Relaxed structures: Ba2Bi3

In Ba2Bi3, every Ba atom was replaced by Ca, Sr or Eu. Each began in the structure of Ba2Bi3, and the atoms and the lattice relaxed within its symmetry.

Ba2Bi3 (Immm), relaxed in PBEsol:
{"group": "Immm", "cell": {"a": 4.767, "b": 7.815, "c": 10.078}, "sites": [["Ba", "4i", 0, 0, 0.2775], ["Bi", "2b", 0, 0.5, 0.5], ["Bi", "4g", 0, 0.2945, 0]]}

Ca2Bi3 (Immm), relaxed in r2SCAN:
{"group": "Immm", "cell": {"a": 4.386, "b": 8.072, "c": 9.149}, "sites": [["Bi", "2b", 0, 0.5, 0.5], ["Bi", "4g", 0, 0.2997, 0], ["Ca", "4i", 0, 0, 0.2746]]}

Ca2Bi3 (Immm), relaxed in HSE06:
{"group": "Immm", "cell": {"a": 4.354, "b": 8.065, "c": 9.212}, "sites": [["Bi", "2b", 0, 0.5, 0.5], ["Bi", "4g", 0, 0.3001, 0], ["Ca", "4i", 0, 0, 0.2736]]}

Sr2Bi3 (Immm), relaxed in PBEsol:
{"group": "Immm", "cell": {"a": 4.552, "b": 7.929, "c": 9.532}, "sites": [["Bi", "2b", 0, 0.5, 0.5], ["Bi", "4g", 0, 0.2972, 0], ["Sr", "4i", 0, 0, 0.276]]}

Sr2Bi3 (Immm), relaxed in r2SCAN:
{"group": "Immm", "cell": {"a": 4.596, "b": 8.041, "c": 9.667}, "sites": [["Bi", "2b", 0, 0.5, 0.5], ["Bi", "4g", 0, 0.2978, 0], ["Sr", "4i", 0, 0, 0.2749]]}

Sr2Bi3 (Immm), relaxed in HSE06:
{"group": "Immm", "cell": {"a": 4.595, "b": 7.973, "c": 9.693}, "sites": [["Bi", "2b", 0, 0.5, 0.5], ["Bi", "4g", 0, 0.2977, 0], ["Sr", "4i", 0, 0, 0.2746]]}

Eu2Bi3 (Immm), spin-polarized, relaxed in r2SCAN:
{"group": "Immm", "cell": {"a": 4.504, "b": 8.096, "c": 9.242}, "sites": [["Bi", "2b", 0, 0.5, 0.5], ["Bi", "4g", 0, 0.2987, 0], ["Eu", "4i", 0, 0, 0.2743]]}

Eu2Bi3 (Immm), spin-polarized, relaxed in HSE06:
{"group": "Immm", "cell": {"a": 4.565, "b": 7.939, "c": 9.518}, "sites": [["Bi", "2b", 0, 0.5, 0.5], ["Bi", "4g", 0, 0.2983, 0], ["Eu", "4i", 0, 0, 0.2746]]}

Sr2Bi3 (Immm), held on the lattice of Ba2Bi3, relaxed in PBEsol:
{"group": "Immm", "cell": {"a": 4.767, "b": 7.815, "c": 10.078}, "sites": [["Bi", "2b", 0, 0.5, 0.5], ["Bi", "4g", 0, 0.2952, 0], ["Sr", "4i", 0, 0, 0.2773]]}

Sr2Bi3 (Immm), held on the lattice of Ba2Bi3, relaxed in r2SCAN:
{"group": "Immm", "cell": {"a": 4.809, "b": 7.981, "c": 10.254}, "sites": [["Bi", "2b", 0, 0.5, 0.5], ["Bi", "4g", 0, 0.2972, 0], ["Sr", "4i", 0, 0, 0.2747]]}

Sr2Bi3 (Immm), held on the lattice of Ba2Bi3, relaxed in HSE06:
{"group": "Immm", "cell": {"a": 4.83, "b": 7.866, "c": 10.252}, "sites": [["Bi", "2b", 0, 0.5, 0.5], ["Bi", "4g", 0, 0.296, 0], ["Sr", "4i", 0, 0, 0.2755]]}
